Ta6Fe8Ni8Ge7 (Fm-3m)

The starting structure is that of Nb6Ni16Ge7 (Fm-3m), with the Ni on one of its sites replaced by Fe, and Nb replaced by Ta.

VASP relaxed the atoms and the lattice in PBE, with PBE PAW potentials (Fe_pv, Ni_pv, Ge_d, Ta_pv), a 520 eV cutoff, Gaussian smearing of 0.1 eV and 4×4×4 k-points along the computed cell's own vectors. The spins are collinear and spin–orbit coupling is left out, so no moment has an orbital part. An atom's moment is the part within a sphere round it, so the atoms' moments needn't add up to the cell's. In a test, such moments on V to Ni lay typically 0.2 to 0.4 μB from measured ordered moments. In a test, a search of spin orders like the one below ended with antiparallel spins for three in four known antiferromagnets, and with parallel ones for seven in eight ferromagnets.

Computing times, on virtual CPUs of a shared Intel Xeon server
Method | k-points | Work | Runs | Total CPU time
PBE (VASP) | 4×4×4 | 1 cell of 29 atoms, relaxed | 6 | 5.9 h
A total includes any relaxation, mostly from another method's geometry, and further runs for band edges, spin states, other properties or references, whose cells and meshes can differ.

The PBE formation energy is against the pure elements, each relaxed by the same method, and has no fitted corrections. In a test on known compounds, such values lay typically 0.05 eV per atom from measured enthalpies, and over 0.18 in one case of ten. It doesn't show whether the crystal is stable against other compounds.

The crystal is cubic (Fm-3m). Its 29-atom cell in JSON:
{"lattice_angstrom": [[0.0, 5.7205, 5.7205], [5.7205, 0.0, 5.7205], [5.7205, 5.7205, 0.0]], "species": ["Fe", "Fe", "Fe", "Fe", "Fe", "Fe", "Fe", "Fe", "Ni", "Ni", "Ni", "Ni", "Ni", "Ni", "Ni", "Ni", "Ge", "Ge", "Ge", "Ge", "Ge", "Ge", "Ge", "Ta", "Ta", "Ta", "Ta", "Ta", "Ta"], "fractional": [[0.6678, 0.9967, 0.6678], [0.0033, 0.3322, 0.3322], [0.9967, 0.6678, 0.6678], [0.3322, 0.3322, 0.0033], [0.6678, 0.6678, 0.9967], [0.6678, 0.6678, 0.6678], [0.3322, 0.3322, 0.3322], [0.3322, 0.0033, 0.3322], [0.1179, 0.1179, 0.6463], [0.3537, 0.8821, 0.8821], [0.6463, 0.1179, 0.1179], [0.8821, 0.8821, 0.3537], [0.1179, 0.1179, 0.1179], [0.8821, 0.3537, 0.8821], [0.8821, 0.8821, 0.8821], [0.1179, 0.6463, 0.1179], [0.0, 0.5, 0.0], [0.0, 0.0, 0.5], [0.0, 0.0, 0.0], [0.5, 0.5, 0.0], [0.5, 0.0, 0.5], [0.5, 0.0, 0.0], [0.0, 0.5, 0.5], [0.6946, 0.3054, 0.3054], [0.3054, 0.3054, 0.6946], [0.3054, 0.6946, 0.6946], [0.6946, 0.6946, 0.3054], [0.3054, 0.6946, 0.3054], [0.6946, 0.3054, 0.6946]]}

Spin moments in μB, in the same order of atoms:
PBE: 1.33 −1.33 1.33 −1.33 1.33 1.33 −1.33 −1.33 −0.09 0.09 −0.09 0.09 −0.09 0.09 0.09 −0.09 0.00 0.00 0.00 0.00 0.00 0.00 0.00 0.00 0.00 0.00 0.00 0.00 0.00

Property | Method and value
Net spin moment of the 29-atom cell | PBE gives 0.00 μB
Formation energy | PBE gives −0.270 eV/atom
Volume | PBE gives 12.91 Å³ per atom

In PBE the state given has antiparallel spins that cancel, and no gap or one of under 0.1 eV. Its spins started with sizes of 3 μB on Fe. The crystal was first relaxed from a start with parallel spins, and two other patterns of signs were then tried at that geometry. The lower lay 16 meV per atom of Fe below the first state, so it was relaxed in its turn and is the one given. The first had parallel spins, with a net moment of 6.53 μB for this cell. An order that wasn't tried may lie lower. The relaxation kept the symmetry of the atoms and their starting spins. Any distortions of under 0.02 Å were then averaged out.